Au4Ag3In3Sn2 (R3m)

The starting structure is that of AuIn2 (Fm-3m), with 1/4 of the In replaced by Sn and 3/8 of the In replaced by Ag in one ordered arrangement.

Method
The DFT code relaxed the cell in PBEsol, with the DFT code's soft PAW datasets, plane waves to 420 eV, Gaussian smearing of 0.1 eV. That geometry also served for the hybrid HSE06. A copy was also relaxed with the machine-learned potential PET-OMat-S and r2SCAN.

Computing times, on virtual CPUs of a shared AMD EPYC server
Method | k-points | One run
PBEsol | 8×8×8 | 1.8 min on 2 CPUs
r2SCAN | 8×8×8 | 1.9 min on 2 CPUs
HSE06 | 8×8×8 | 2.9 min on 16 CPUs
PET-OMat-S | n/a | under 1 s on 1 CPU
One run is the wall time to compute the 12-atom cell from scratch, at fixed geometry with those k-points, plus any analysis of its bands, orbitals and charges, which differs between methods.

A machine-learned potential finds that this structure, once disturbed, distorts and gains at least 28 meV per atom. HSE06 tends to make a metal's bands too wide and its moments too large, so a GGA is often nearer to measurement. The density of states is a broadened average over interpolated bands, and can be 20% or more from the value at the Fermi level itself.

Structure
data_Au4Ag3In3Sn2
_symmetry_space_group_name_H-M 'R3m'
_symmetry_Int_Tables_number 160
_cell_length_a 4.629
_cell_length_b 4.629
_cell_length_c 43.307
_cell_angle_alpha 90
_cell_angle_beta 90
_cell_angle_gamma 120
loop_
_atom_site_label
_atom_site_fract_x
_atom_site_fract_y
_atom_site_fract_z
Ag1 0 0 0.4368
Ag2 0 0 0.5624
Ag3 0 0 0.1855
In1 0 0 0.8162
In2 0 0 0.3111
In3 0 0 0.9301
Sn1 0 0 0.0706
Sn2 0 0 0.687
Au1 0 0 0.0004
Au2 0 0 0.7516
Au3 0 0 0.4999
Au4 0 0 0.2484

Stability
At 0 K, PET-OMat-S finds a vibration that is very soft or unstable.

Properties
Property | PBEsol | HSE06 | PET-OMat-S | r2SCAN
Formation energy (eV/atom) | −0.088 | n/a | −0.115 | −0.104
Volume per atom (Å³) | 22.32 | n/a | 23.75 | 22.88
Density of states within 0.4 eV of E_F (states/eV per atom) | 0.35 | 0.30 | n/a | 0.34

It has no band gap in PBEsol. It has none in HSE06 either.